Relaxed structures: V2W

One point defect at a time was put into V2W: V vacancy (site 1 of 2); V vacancy (site 2 of 2). The perfect cell has 36 atoms. Its lattice was held, and the atoms relaxed.

V2W (P63/mmc), relaxed in PBEsol:
{"group": "P6_3/mmc", "cell": {"a": 4.899, "c": 7.995}, "sites": [["V", "2a", 0, 0, 0], ["V", "6h", 0.1699, 0.3397, 0.75], ["W", "4f", "1/3", "2/3", 0.0605]]}

V2W (P63/mmc), relaxed in r2SCAN+D3(BJ):
{"group": "P6_3/mmc", "cell": {"a": 4.901, "c": 8.008}, "sites": [["V", "2a", 0, 0, 0], ["V", "6h", 0.1698, 0.3396, 0.25], ["W", "4f", "1/3", "2/3", 0.561]]}

A neutral V vacancy (site 1 of 2) in V2W (P63/mmc), 36-atom cell, relaxed in r2SCAN:
{"group": "P-31m", "cell": {"a": 8.531, "c": 8.049}, "sites": [["V", "1b", 0, 0, 0.5], ["V", "2c", "1/3", "2/3", 0], ["V", "2d", "1/3", "2/3", 0.5], ["V", "6k", 0, 0.1644, 0.7722], ["V", "12l", 0.1632, 0.4943, 0.7476], ["W", "6k", 0, 0.3295, 0.4379], ["W", "6k", 0, 0.3424, 0.0618]]}

A neutral V vacancy (site 1 of 2) in V2W (P63/mmc), 36-atom cell, relaxed in PBEsol:
{"group": "P-31m", "cell": {"a": 8.485, "c": 7.995}, "sites": [["V", "1b", 0, 0, 0.5], ["V", "2c", "1/3", "2/3", 0], ["V", "2d", "1/3", "2/3", 0.5], ["V", "6k", 0, 0.1645, 0.7718], ["V", "12l", 0.163, 0.4943, 0.7476], ["W", "6k", 0, 0.3293, 0.4381], ["W", "6k", 0, 0.3418, 0.0615]]}

A neutral V vacancy (site 1 of 2) in V2W (P63/mmc), 36-atom cell, relaxed in r2SCAN+D3(BJ):
{"group": "P-31m", "cell": {"a": 8.489, "c": 8.008}, "sites": [["V", "1b", 0, 0, 0.5], ["V", "2c", "1/3", "2/3", 0], ["V", "2d", "1/3", "2/3", 0.5], ["V", "6k", 0, 0.1643, 0.7724], ["V", "12l", 0.1631, 0.4943, 0.7475], ["W", "6k", 0, 0.3293, 0.4379], ["W", "6k", 0, 0.3419, 0.0617]]}

A neutral V vacancy (site 2 of 2) in V2W (P63/mmc), 36-atom cell, relaxed in r2SCAN:
{"group": "Amm2", "cell": {"a": 8.049, "b": 14.775, "c": 8.531}, "sites": [["V", "2a", 0, 0, 0.1664], ["V", "4c", 0.2624, 0, 0.9794], ["V", "4d", 0, 0.0817, 0.4117], ["V", "4d", 0, 0.0851, 0.916], ["V", "4d", 0, 0.1687, 0.6689], ["V", "4d", 0, 0.249, 0.9155], ["V", "4e", 0.5, 0.079, 0.6109], ["V", "4e", 0.5, 0.0847, 0.0762], ["V", "4e", 0.5, 0.1639, 0.3333], ["V", "4e", 0.5, 0.2491, 0.0874], ["V", "8f", 0.2523, 0.164, 0.5034], ["W", "4c", 0.1803, 0, 0.6617], ["W", "4c", 0.3148, 0, 0.3327], ["W", "8f", 0.1908, 0.1645, 0.1659], ["W", "8f", 0.3073, 0.1737, 0.8347]]}

A neutral V vacancy (site 2 of 2) in V2W (P63/mmc), 36-atom cell, relaxed in PBEsol:
{"group": "Amm2", "cell": {"a": 7.995, "b": 14.697, "c": 8.485}, "sites": [["V", "2b", 0.5, 0, 0.8329], ["V", "4c", 0.2376, 0, 0.0204], ["V", "4d", 0, 0.0788, 0.3891], ["V", "4d", 0, 0.0848, 0.9235], ["V", "4d", 0, 0.1641, 0.6668], ["V", "4d", 0, 0.249, 0.9128], ["V", "4e", 0.5, 0.0817, 0.5883], ["V", "4e", 0.5, 0.0851, 0.084], ["V", "4e", 0.5, 0.1687, 0.3312], ["V", "4e", 0.5, 0.2489, 0.0849], ["V", "8f", 0.2476, 0.1641, 0.4965], ["W", "4c", 0.1853, 0, 0.667], ["W", "4c", 0.3189, 0, 0.338], ["W", "8f", 0.1928, 0.1733, 0.1655], ["W", "8f", 0.3088, 0.1643, 0.8342]]}

A neutral V vacancy (site 2 of 2) in V2W (P63/mmc), 36-atom cell, relaxed in r2SCAN+D3(BJ):
{"group": "Amm2", "cell": {"a": 8.008, "b": 14.703, "c": 8.489}, "sites": [["V", "2a", 0, 0, 0.1666], ["V", "4c", 0.2627, 0, 0.9792], ["V", "4d", 0, 0.0817, 0.4117], ["V", "4d", 0, 0.0851, 0.916], ["V", "4d", 0, 0.1687, 0.6689], ["V", "4d", 0, 0.249, 0.9154], ["V", "4e", 0.5, 0.0789, 0.6112], ["V", "4e", 0.5, 0.0846, 0.0761], ["V", "4e", 0.5, 0.164, 0.3333], ["V", "4e", 0.5, 0.2491, 0.0874], ["V", "8f", 0.2523, 0.164, 0.5034], ["W", "4c", 0.1807, 0, 0.662], ["W", "4c", 0.3149, 0, 0.3328], ["W", "8f", 0.1909, 0.1644, 0.1658], ["W", "8f", 0.3076, 0.1734, 0.8346]]}
